Relaxed structures: In3PAs2

Films of In3PAs2 with (110) faces were cut to different thicknesses. Each has the bulk's composition, and bare surfaces. Indices refer to the conventional cell of the ordered crystal (C2221). On the cubic axes of the simpler crystal in which P and As aren't told apart, (110) is of the type {310}. The in-plane lattice was held at the bulk's, and all atoms relaxed.

The (110) surface of In3PAs2 (C2221), 5.7 Å film, relaxed in PBEsol (GPAW):
12
Lattice="6.0109 0 0 0 9.4904 0 0 0 17.7647" pbc="T T F"
In 4.978 4.109 6.374
As 4.168 0.976 6.762
As 2.479 2.703 7.238
P 4.294 6.204 8.155
In 3.356 8.535 8.291
In 0.26 1.524 8.373
In 3.266 4.158 9.392
In 0.35 6.637 9.474
P 1.289 8.968 9.61
As 5.484 2.979 10.526
As 1.163 4.705 11.003
In 1.973 1.573 11.391

The (110) surface of In3PAs2 (C2221), 11.4 Å film, relaxed in PBEsol (GPAW):
24
Lattice="6.0109 0 0 0 9.4904 0 0 0 23.4791" pbc="T T F"
As 3.81 1.108 6.646
As 2.002 2.791 7.166
In 0.946 5.77 7.205
In 3.218 8.39 7.932
In 5.979 1.447 8.308
P 4.428 6.178 8.337
In 2.979 4.185 9.27
P 1.208 8.926 9.381
As 4.521 2.352 10.331
In 5.781 7.037 10.36
In 2.829 0.472 11.115
As 1.368 5.128 11.202
As 4.374 8.14 12.278
In 5.834 3.305 12.364
As 1.516 1.425 13.148
In 2.776 6.23 13.119
P 4.214 4.341 14.099
In 5.984 9.083 14.209
P 1.423 7.089 15.142
In 2.973 2.33 15.171
In 0.213 4.877 15.547
As 5.008 0.986 16.313
In 3.952 7.497 16.274
As 0.805 2.669 16.833

The (110) surface of In3PAs2 (C2221), 17.1 Å film, relaxed in PBEsol (GPAW):
36
Lattice="6.0109 0 0 0 9.4904 0 0 0 29.1934" pbc="T T F"
As 3.837 1.108 6.65
As 2.018 2.782 7.18
In 1.002 5.731 7.164
In 3.253 8.393 7.947
In 5.991 1.443 8.336
P 4.478 6.167 8.29
In 3.025 4.188 9.261
P 1.257 8.948 9.415
In 5.839 7.022 10.316
As 4.539 2.361 10.359
In 2.851 0.492 11.179
As 1.452 5.15 11.202
As 4.381 8.071 12.217
In 5.908 3.352 12.334
As 1.463 1.436 13.194
In 2.904 6.124 13.174
In 6.003 8.957 14.102
P 4.416 4.315 14.165
P 1.411 7.048 15.028
In 2.997 2.406 15.092
As 4.469 0.437 15.999
In 5.909 5.239 16.02
In 2.903 8.011 16.859
As 1.375 3.292 16.977
In 5.857 1.381 18.014
As 4.457 6.214 17.991
As 1.534 9.002 18.835
In 2.833 4.341 18.877
P 4.263 2.415 19.779
In 0.02 7.175 19.933
In 2.986 0.429 20.857
P 1.473 5.196 20.903
In 0.247 2.971 21.246
In 4.008 5.632 22.03
As 5.023 8.581 22.014
As 0.831 0.764 22.543
